Crystal record: Ta2MoZn2 (P4/mbm)

This crystal was modelled from Ta2MoGa2 (P4/mbm) by replacing Ga by Zn.

How was it computed?
Structure relaxed by r2SCAN in the program VASP. Also run on that structure: AM05 (VASP). Relaxed separately: PBEsol (GPAW) and the machine-learned potential PET-OMAD-S.

Computing times, on virtual CPUs of a shared AMD EPYC server
Method | k-points | One run
r2SCAN (VASP) | 5×5×9 | not given
r2SCAN (GPAW) | 5×5×9 | 2.5 min on 8 CPUs
PBEsol (GPAW) | 5×5×9 | 3.1 min on 2 CPUs
AM05 (VASP) | 5×5×9 | not given
PET-OMAD-S | n/a | under 1 s on 1 CPU
One run is the wall time to compute the 10-atom cell from scratch, at fixed geometry with those k-points, plus any analysis of its bands, orbitals and charges, which differs between methods.

A machine-learned potential finds that this structure, once disturbed, distorts and gains at least 7 meV per atom. The density of states is a broadened average over interpolated bands, and can be 20% or more from the value at the Fermi level itself.

Where are the atoms?
The crystal is tetragonal (P4/mbm). Its primitive cell in fractional coordinates:
a, b, c = 6.755, 6.755, 3.447 Å; α, β, γ = 90°, 90°, 90°
Zn 0.3774 0.8774 0.5
Zn 0.6226 0.1226 0.5
Zn 0.1226 0.3774 0.5
Zn 0.8774 0.6226 0.5
Mo 0 0 0.5
Mo 0.5 0.5 0.5
Ta 0.1798 0.6798 0
Ta 0.8202 0.3202 0
Ta 0.3202 0.1798 0
Ta 0.6798 0.8202 0

What is known of its stability?
At 0 K, PET-OMAD-S finds it unstable, with imaginary vibration in a supercell of 20 atoms (down to 40i cm⁻¹). In r2SCAN it is unstable against its elements.

What does the calculation predict?
Property | Method and value
Formation energy (eV/atom) | r2SCAN gives 0.071, PBEsol gives 0.086, PET-OMAD-S gives 0.078
Volume per atom (Å³) | r2SCAN gives 15.73, PBEsol gives 15.45, PET-OMAD-S gives 15.30
Bulk modulus (GPa) | PET-OMAD-S gives 199
Density of states within 0.4 eV of E_F (states/eV per atom) | r2SCAN gives 0.58, PBEsol gives 0.64, AM05 gives 0.65

It has no band gap in r2SCAN, and the states at the Fermi level are mainly Ta d and Mo d.